Relaxed structures: Pb3SeSTe

In Pb3SeSTe, every Pb atom was replaced by Ge or Sn. Each began in the structure of Pb3SeSTe, and the atoms and the lattice relaxed within its symmetry.

Pb3SeSTe (C2/c), relaxed in r2SCAN (VASP):
{"group": "C2/c", "cell": {"a": 7.657, "b": 13.213, "c": 7.655, "beta": 109.89}, "sites": [["Pb", "4d", 0.25, 0.25, 0.5], ["Pb", "8f", 0.2403, 0.0704, 0.0013], ["S", "4e", 0, 0.0874, 0.25], ["Se", "4e", 0, 0.4143, 0.25], ["Te", "4e", 0, 0.253, 0.75]]}

Ge3SeSTe (C2/c), unstable to distortion according to a learned potential, relaxed in PBEsol (VASP):
{"group": "C2/c", "cell": {"a": 6.884, "b": 11.869, "c": 6.895, "beta": 109.7}, "sites": [["Ge", "4d", 0.25, 0.25, 0.5], ["Ge", "8f", 0.2386, 0.07, 0.9994], ["S", "4e", 0, 0.0882, 0.25], ["Se", "4e", 0, 0.4127, 0.25], ["Te", "4e", 0, 0.2528, 0.75]]}

Sn3SeSTe (C2/c), unstable to distortion according to a learned potential, relaxed in PBEsol (VASP):
{"group": "C2/c", "cell": {"a": 7.369, "b": 12.691, "c": 7.378, "beta": 109.84}, "sites": [["S", "4e", 0, 0.0894, 0.25], ["Se", "4e", 0, 0.4134, 0.25], ["Sn", "4d", 0.25, 0.25, 0.5], ["Sn", "8f", 0.2391, 0.0699, 0.0007], ["Te", "4e", 0, 0.2538, 0.75]]}

Sn3SeSTe (C2/c), held on the lattice of Pb3SeSTe, relaxed in r2SCAN (VASP):
{"group": "C2/c", "cell": {"a": 7.658, "b": 13.213, "c": 7.655, "beta": 109.9}, "sites": [["S", "4e", 0, 0.0997, 0.25], ["Se", "4e", 0, 0.418, 0.25], ["Sn", "4d", 0.25, 0.25, 0.5], ["Sn", "8f", 0.2432, 0.072, 0.0399], ["Te", "4e", 0, 0.2571, 0.75]]}

Sn3SeSTe (C2/c), held on the lattice of Pb3SeSTe, relaxed in PBEsol (VASP):
{"group": "C2/c", "cell": {"a": 7.558, "b": 13.042, "c": 7.557, "beta": 109.88}, "sites": [["S", "4e", 0, 0.0873, 0.25], ["Se", "4e", 0, 0.414, 0.25], ["Sn", "4d", 0.25, 0.25, 0.5], ["Sn", "8f", 0.2401, 0.0701, 0.0041], ["Te", "4e", 0, 0.2529, 0.75]]}
